Relaxed structures: Y3ZnN

Films of Y3ZnN with (100) faces were cut to different thicknesses. Each has the bulk's composition, and bare surfaces. Indices refer to the conventional cell of the ordered crystal (Cmcm). The in-plane lattice was held at the bulk's, and all atoms relaxed.

Y3ZnN (Cmcm), relaxed in PBEsol:
{"group": "Cmcm", "cell": {"a": 3.524, "b": 12.473, "c": 9.396}, "sites": [["N", "4a", 0, 0, 0], ["Y", "4c", 0, 0.0539, 0.75], ["Y", "8f", 0, 0.3756, 0.5534], ["Zn", "4c", 0, 0.2524, 0.25]]}

The (100) surface of Y3ZnN (Cmcm), 3.5 Å film, relaxed in r2SCAN:
20
Lattice="12.6675 0 0 0 9.4791 0 0 0 14.7619" pbc="T T F"
Y 1.938 0 6.156
Y 10.729 0 6.156
Y 1.938 4.74 6.156
Y 10.729 4.74 6.156
Y 6.334 2.37 6.948
Y 6.334 7.109 6.948
N 0 0 7.126
N 0 4.74 7.126
Zn 3.167 2.37 7.381
Zn 9.501 2.37 7.381
Zn 3.167 7.109 7.381
Zn 9.501 7.109 7.381
N 6.334 0 7.636
N 6.334 4.74 7.636
Y 0 2.37 7.814
Y 0 7.109 7.814
Y 4.395 0 8.606
Y 8.272 0 8.606
Y 4.395 4.74 8.606
Y 8.272 4.74 8.606

The (100) surface of Y3ZnN (Cmcm), 3.5 Å film, relaxed in PBEsol:
20
Lattice="12.4731 0 0 0 9.3959 0 0 0 14.7619" pbc="T T F"
Y 1.899 0 6.168
Y 10.574 0 6.168
Y 1.899 4.698 6.168
Y 10.574 4.698 6.168
Y 6.237 2.349 6.917
Y 6.236 7.047 6.917
N 0 0 7.185
N 0 4.698 7.185
Zn 3.118 2.349 7.381
Zn 9.355 2.349 7.381
Zn 3.118 7.047 7.381
Zn 9.355 7.047 7.381
N 6.237 0 7.577
N 6.237 4.698 7.577
Y 0 2.349 7.845
Y 0 7.047 7.845
Y 4.337 0 8.594
Y 8.136 0 8.594
Y 4.337 4.698 8.594
Y 8.136 4.698 8.594

The (100) surface of Y3ZnN (Cmcm), 5.3 Å film, relaxed in r2SCAN:
30
Lattice="12.6675 0 0 0 9.4791 0 0 0 16.5239" pbc="T T F"
Y 6.366 2.37 6.294
Y 6.302 7.109 6.294
Y 10.996 0.295 6.586
Y 10.996 4.445 6.586
Y 1.672 5.034 6.586
Y 1.672 9.184 6.586
N 6.334 0 6.679
N 6.334 4.74 6.679
Zn 3.111 2.37 6.975
Zn 9.556 7.109 6.975
N 0 0 8.262
Y 4.734 0.106 8.262
Y 0.379 2.37 8.262
Zn 9.644 2.37 8.262
Y 4.734 4.634 8.262
N 0 4.74 8.262
Y 7.933 4.846 8.262
Zn 3.023 7.109 8.262
Y 12.289 7.109 8.262
Y 7.933 9.373 8.262
Zn 3.111 2.37 9.549
Zn 9.556 7.109 9.549
N 6.334 0 9.845
N 6.334 4.74 9.845
Y 10.996 0.295 9.938
Y 10.996 4.445 9.938
Y 1.672 5.034 9.938
Y 1.672 9.184 9.938
Y 6.366 2.37 10.23
Y 6.302 7.109 10.23

The (100) surface of Y3ZnN (Cmcm), 5.3 Å film, relaxed in PBEsol:
30
Lattice="12.4731 0 0 0 9.3959 0 0 0 16.5239" pbc="T T F"
Y 6.296 2.349 6.315
Y 6.177 7.047 6.315
Y 10.837 0.292 6.602
Y 10.837 4.406 6.602
Y 1.636 4.99 6.602
Y 1.636 9.104 6.602
N 6.237 0 6.688
N 6.237 4.698 6.688
Zn 3.063 2.349 6.967
Zn 9.41 7.047 6.967
N 0 0 8.262
Y 4.644 0.127 8.262
Y 0.38 2.349 8.262
Zn 9.496 2.349 8.262
Y 4.644 4.571 8.262
N 0 4.698 8.262
Y 7.829 4.825 8.262
Zn 2.978 7.047 8.262
Y 12.093 7.047 8.262
Y 7.829 9.269 8.262
Zn 3.063 2.349 9.557
Zn 9.41 7.047 9.557
N 6.237 0 9.836
N 6.237 4.698 9.836
Y 10.837 0.292 9.921
Y 10.837 4.406 9.921
Y 1.636 4.99 9.921
Y 1.636 9.104 9.921
Y 6.296 2.349 10.209
Y 6.177 7.047 10.209

The (100) surface of Y3ZnN (Cmcm), 7.0 Å film, relaxed in r2SCAN:
40
Lattice="12.6675 0 0 0 9.4791 0 0 0 18.2858" pbc="T T F"
Y 10.903 0.001 6.402
Y 1.765 4.741 6.402
Y 10.903 4.738 6.402
Y 1.765 9.478 6.402
Y 6.335 2.37 6.522
Y 6.332 7.109 6.522
N 6.334 0 6.936
N 6.334 4.74 6.936
N 0 0 7.845
Zn 3.051 2.37 7.795
Zn 9.615 2.37 7.795
N 0 4.74 7.845
Zn 3.052 7.109 7.795
Zn 9.616 7.109 7.795
Y 0.001 2.37 8.03
Y -0.001 7.109 8.03
Y 4.677 0.001 8.438
Y 7.99 -0.001 8.438
Y 4.677 4.739 8.438
Y 7.99 4.74 8.438
Y 1.656 -0.001 9.848
Y 11.011 0.001 9.848
Y 1.656 4.74 9.848
Y 11.011 4.739 9.848
Y 6.335 2.37 10.256
Y 6.332 7.109 10.256
N 6.334 0 10.441
N 6.334 4.74 10.441
Zn 3.282 2.37 10.49
Zn 9.385 2.37 10.491
Zn 3.283 7.109 10.491
Zn 9.386 7.109 10.49
N 0 0 11.35
N 0 4.74 11.35
Y 0.001 2.37 11.764
Y 12.666 7.109 11.764
Y 4.569 0.001 11.884
Y 4.569 4.738 11.884
Y 8.098 4.741 11.884
Y 8.098 9.478 11.884

The (100) surface of Y3ZnN (Cmcm), 7.0 Å film, relaxed in PBEsol:
40
Lattice="12.4731 0 0 0 9.3959 0 0 0 18.2858" pbc="T T F"
Y 10.74 0.002 6.435
Y 1.733 4.7 6.435
Y 10.74 4.696 6.435
Y 1.733 9.394 6.435
Y 6.237 2.349 6.536
Y 6.236 7.047 6.536
N 6.237 0 6.927
N 6.237 4.698 6.927
Zn 3.003 2.349 7.81
Zn 9.47 2.349 7.817
Zn 3.003 7.047 7.817
Zn 9.47 7.047 7.81
N 0 0 7.89
N 0 4.698 7.89
Y 0.002 2.349 8.07
Y 12.471 7.047 8.07
Y 4.605 0.001 8.444
Y 4.605 4.697 8.444
Y 7.868 4.699 8.444
Y 7.868 9.395 8.444
Y 10.842 0.001 9.842
Y 1.631 4.699 9.842
Y 10.842 4.697 9.842
Y 1.631 9.395 9.842
Y 6.239 2.349 10.216
Y 6.234 7.047 10.216
N 6.237 0 10.395
N 6.237 4.698 10.395
Zn 3.233 2.349 10.469
Zn 9.24 2.349 10.476
Zn 3.234 7.047 10.476
Zn 9.24 7.047 10.469
N 0 0 11.359
N 0 4.698 11.359
Y 0.001 2.349 11.75
Y -0.001 7.047 11.75
Y 4.503 0.002 11.851
Y 4.503 4.696 11.851
Y 7.97 4.7 11.851
Y 7.97 9.394 11.851
